Relaxed structures: MgPbSSe

Films of MgPbSSe with (11-20) faces were cut to different thicknesses. Each has the bulk's composition, and bare surfaces. Indices refer to the conventional cell of the ordered crystal (P-6m2). The in-plane lattice was held at the bulk's, and all atoms relaxed.

The (11-20) surface of MgPbSSe (P-6m2), 3.9 Å film, relaxed in r2SCAN (VASP):
16
Lattice="13.9369 0 0 0 6.8369 0 0 0 14.9725" pbc="T T F"
Se 4.799 3.265 6.407
Se 12.129 3.265 6.407
Pb 6.625 0.581 6.553
Pb 10.302 0.581 6.553
S 1.495 6.746 6.628
S 8.464 5.152 6.761
Mg 3.125 5.018 7.438
Mg 13.803 5.018 7.438
Mg 3.125 1.6 7.535
Mg 13.803 1.6 7.535
S 8.464 1.734 8.212
S 1.495 3.328 8.344
Pb 6.625 4 8.419
Pb 10.302 4 8.419
Se 4.799 6.683 8.565
Se 12.129 6.683 8.565

The (11-20) surface of MgPbSSe (P-6m2), 3.9 Å film, relaxed in PBEsol (VASP):
16
Lattice="13.8277 0 0 0 6.788 0 0 0 14.9725" pbc="T T F"
Se 4.784 3.223 6.387
Se 12.012 3.223 6.387
Pb 6.581 0.608 6.573
Pb 10.214 0.608 6.573
S 1.484 6.682 6.604
S 8.398 5.139 6.73
Mg 3.108 4.966 7.439
Mg 13.687 4.966 7.439
Mg 3.108 1.572 7.534
Mg 13.687 1.572 7.534
S 8.398 1.745 8.243
S 1.484 3.289 8.368
Pb 6.581 4.002 8.4
Pb 10.214 4.002 8.4
Se 4.784 6.617 8.585
Se 12.012 6.617 8.585

The (11-20) surface of MgPbSSe (P-6m2), 5.9 Å film, relaxed in r2SCAN (VASP):
24
Lattice="13.9369 0 0 0 6.8369 0 0 0 16.9451" pbc="T T F"
Se 4.489 3.181 6.35
Se 12.439 3.181 6.35
Pb 6.567 1.199 6.46
Pb 10.361 1.199 6.46
S 8.464 5.565 6.566
S 1.495 6.173 6.604
Mg 3.02 1.194 6.907
Mg 13.908 1.194 6.907
S 8.464 2.048 8.473
S 1.495 2.536 8.473
Mg 3.15 4.528 8.473
Pb 6.789 4.537 8.473
Pb 10.139 4.537 8.473
Mg 13.778 4.528 8.473
Se 4.803 6.777 8.473
Se 12.125 6.777 8.473
Mg 3.02 1.194 10.038
Mg 13.908 1.194 10.038
S 1.495 6.173 10.341
S 8.464 5.565 10.379
Pb 6.567 1.199 10.486
Pb 10.361 1.199 10.486
Se 4.489 3.181 10.595
Se 12.439 3.181 10.595

The (11-20) surface of MgPbSSe (P-6m2), 5.9 Å film, relaxed in PBEsol (VASP):
24
Lattice="13.8277 0 0 0 6.788 0 0 0 16.9451" pbc="T T F"
Se 4.511 3.193 6.392
Se 12.284 3.193 6.392
Pb 6.562 1.126 6.486
Pb 10.233 1.126 6.486
S 8.398 5.562 6.581
S 1.484 6.124 6.62
Mg 3.015 1.209 6.91
Mg 13.78 1.209 6.91
S 8.398 2.038 8.473
S 1.484 2.531 8.473
Mg 3.106 4.533 8.473
Pb 6.697 4.452 8.473
Pb 10.098 4.452 8.473
Mg 13.689 4.533 8.473
Se 4.788 6.716 8.473
Se 12.008 6.716 8.473
Mg 3.015 1.209 10.035
Mg 13.78 1.209 10.035
S 1.484 6.124 10.325
S 8.398 5.562 10.364
Pb 6.562 1.126 10.459
Pb 10.233 1.126 10.459
Se 4.511 3.193 10.554
Se 12.284 3.193 10.554

The (11-20) surface of MgPbSSe (P-6m2), 7.9 Å film, relaxed in r2SCAN (VASP):
32
Lattice="13.9369 0 0 0 6.8369 0 0 0 18.9176" pbc="T T F"
Se 4.688 3.249 6.14
Se 12.24 3.249 6.14
Pb 6.642 0.58 6.213
Pb 10.286 0.58 6.213
S 8.464 5.275 6.276
S 1.495 6.735 6.433
Mg 3.089 4.973 7.232
Mg 13.839 4.973 7.232
Mg 3.106 1.603 7.36
Mg 13.821 1.603 7.36
S 8.464 1.718 7.934
Pb 6.621 4.057 8.089
Pb 10.307 4.057 8.089
S 1.495 3.316 8.258
Se 4.816 6.643 8.282
Se 12.111 6.643 8.282
Se 4.816 3.225 10.635
Se 12.111 3.225 10.635
S 1.495 6.735 10.659
Pb 6.621 0.638 10.828
Pb 10.307 0.638 10.828
S 8.464 5.136 10.983
Mg 3.106 5.022 11.558
Mg 13.821 5.022 11.558
Mg 3.089 1.554 11.686
Mg 13.839 1.554 11.686
S 1.495 3.316 12.484
S 8.464 1.856 12.642
Pb 6.642 3.999 12.705
Pb 10.286 3.999 12.705
Se 4.688 6.667 12.778
Se 12.24 6.667 12.778

The (11-20) surface of MgPbSSe (P-6m2), 7.9 Å film, relaxed in PBEsol (VASP):
32
Lattice="13.8277 0 0 0 6.788 0 0 0 18.9176" pbc="T T F"
Se 4.651 3.193 6.209
Se 12.144 3.193 6.209
Pb 6.584 0.622 6.326
Pb 10.211 0.622 6.326
S 8.398 5.279 6.302
S 1.484 6.676 6.497
Mg 3.064 4.917 7.325
Mg 13.731 4.917 7.325
Mg 3.083 1.575 7.488
Mg 13.712 1.575 7.488
S 8.398 1.712 8.078
Pb 6.595 4.063 8.131
Pb 10.2 4.063 8.131
S 1.484 3.289 8.412
Se 4.793 6.567 8.392
Se 12.002 6.567 8.392
Se 4.793 3.173 10.525
Se 12.002 3.173 10.525
S 1.484 6.683 10.506
Pb 6.595 0.669 10.787
Pb 10.2 0.669 10.787
S 8.398 5.106 10.84
Mg 3.083 4.969 11.43
Mg 13.712 4.969 11.43
Mg 3.064 1.523 11.593
Mg 13.731 1.523 11.593
S 1.484 3.282 12.421
S 8.398 1.885 12.615
Pb 6.584 4.016 12.592
Pb 10.211 4.016 12.592
Se 4.651 6.587 12.708
Se 12.144 6.587 12.708

The (11-20) surface of MgPbSSe (P-6m2), 9.9 Å film, relaxed in r2SCAN (VASP):
40
Lattice="13.9369 0 0 0 6.8369 0 0 0 20.8902" pbc="T T F"
Pb 6.615 0.753 6.221
Pb 10.313 0.753 6.221
S 8.464 5.552 6.269
Se 4.421 3.396 6.398
Se 12.507 3.396 6.398
S 1.495 6.293 6.773
Mg 3.066 1.351 7.154
Mg 13.862 1.351 7.154
S 8.464 1.955 7.838
Pb 6.546 4.224 8.181
Pb 10.382 4.224 8.181
Mg 3.056 4.752 8.345
Mg 13.872 4.752 8.345
Se 4.867 6.817 8.48
Se 12.061 6.817 8.48
S 1.495 2.575 8.656
Pb 6.766 0.973 10.445
Pb 10.162 0.973 10.445
Mg 3.022 1.355 10.445
Mg 13.905 1.355 10.445
Se 4.522 3.521 10.445
Se 12.406 3.521 10.445
S 8.464 5.612 10.445
S 1.495 6.066 10.445
S 1.495 2.575 12.234
Se 4.867 6.817 12.41
Se 12.061 6.817 12.41
Mg 3.056 4.752 12.545
Mg 13.872 4.752 12.545
Pb 6.546 4.224 12.709
Pb 10.382 4.224 12.709
S 8.464 1.955 13.052
Mg 3.066 1.351 13.736
Mg 13.862 1.351 13.736
S 1.495 6.293 14.117
Se 4.421 3.396 14.492
Se 12.507 3.396 14.492
S 8.464 5.552 14.621
Pb 6.615 0.753 14.669
Pb 10.313 0.753 14.669

The (11-20) surface of MgPbSSe (P-6m2), 9.9 Å film, relaxed in PBEsol (VASP):
40
Lattice="13.8277 0 0 0 6.788 0 0 0 20.8902" pbc="T T F"
Pb 6.523 0.889 6.339
Pb 10.273 0.889 6.339
Se 4.445 3.311 6.421
Se 12.35 3.311 6.421
S 8.398 5.584 6.398
S 1.484 6.168 6.783
Mg 3.036 1.293 7.158
Mg 13.759 1.293 7.158
S 8.398 2.002 7.997
Pb 6.57 4.298 8.234
Pb 10.225 4.298 8.234
Mg 3.041 4.65 8.377
Mg 13.755 4.65 8.377
Se 4.809 6.746 8.532
Se 11.986 6.746 8.532
S 1.484 2.508 8.678
Pb 6.696 1.058 10.445
Pb 10.099 1.058 10.445
Mg 3.023 1.264 10.445
Mg 13.772 1.264 10.445
Se 4.52 3.451 10.445
Se 12.276 3.451 10.445
S 8.398 5.544 10.445
S 1.484 5.926 10.445
S 1.484 2.508 12.213
Se 4.809 6.746 12.359
Se 11.986 6.746 12.359
Mg 3.041 4.65 12.513
Mg 13.755 4.65 12.513
Pb 6.57 4.298 12.656
Pb 10.225 4.298 12.656
S 8.398 2.002 12.893
Mg 3.036 1.293 13.732
Mg 13.759 1.293 13.732
S 1.484 6.168 14.108
Se 4.445 3.311 14.469
Se 12.35 3.311 14.469
S 8.398 5.584 14.493
Pb 6.523 0.889 14.552
Pb 10.273 0.889 14.552
